TlNbCGe (R3m)

TlNbCGe was modelled from GaVCGe (R3m; itself made from SiGe by substitution) by replacing V by Nb, then replacing Ga by Tl.

We optimised the atoms and lattice with plane-wave PBE in VASP, keeping the symmetry. For comparison we relaxed it with the machine-learned potential PET-MAD-S 1.6.

Computing times, on virtual CPUs of a shared server
Method | k-points | One run
PBE (VASP) | 13×13×13 | 5 min on 1 CPU
revTPSS (VASP) | 13×13×13 | 4.1 min on 4 CPUs
PET-MAD-S 1.6 | n/a | under 1 s on 1 CPU
One run is the wall time to compute the 4-atom cell from scratch, at fixed geometry with those k-points, plus any analysis of its bands, orbitals and charges, which differs between methods.

The cell's proportions changed by 27% as it relaxed. A machine-learned potential finds that this structure, once disturbed, distorts and gains at least 115 meV per atom. The density of states is a broadened average over interpolated bands, and can be 20% or more from the value at the Fermi level itself. The formation energy's elemental references include diamond-cubic C. The Fermi velocity is from interpolated bands, which at times puts it 10 to 20% too low.

Method | Formation energy (eV/atom) | Volume per atom (Å³) | Density of states at E_F (states/eV per atom) | Mean Fermi velocity (10⁵ m/s)
PBE | 0.383 | 21.71 | 0.41 | 5.7
PET-MAD-S 1.6 | 0.408 | 21.14 | n/a | n/a

It has no band gap in PBE, and the states at the Fermi level are mainly Nb d and Ge p.

At 0 K, PET-MAD-S 1.6 finds it unstable, with imaginary vibration at the zone centre (down to 41i cm⁻¹). In PBE it is unstable against its elements.

data_TlNbCGe
_symmetry_space_group_name_H-M 'R3m'
_symmetry_Int_Tables_number 160
_cell_length_a 3.341
_cell_length_b 3.341
_cell_length_c 26.938
_cell_angle_alpha 90
_cell_angle_beta 90
_cell_angle_gamma 120
loop_
_atom_site_label
_atom_site_fract_x
_atom_site_fract_y
_atom_site_fract_z
C1 0 0 0.8625
Nb1 0 0 0.5063
Tl1 0 0 0.9753
Ge1 0 0 0.4059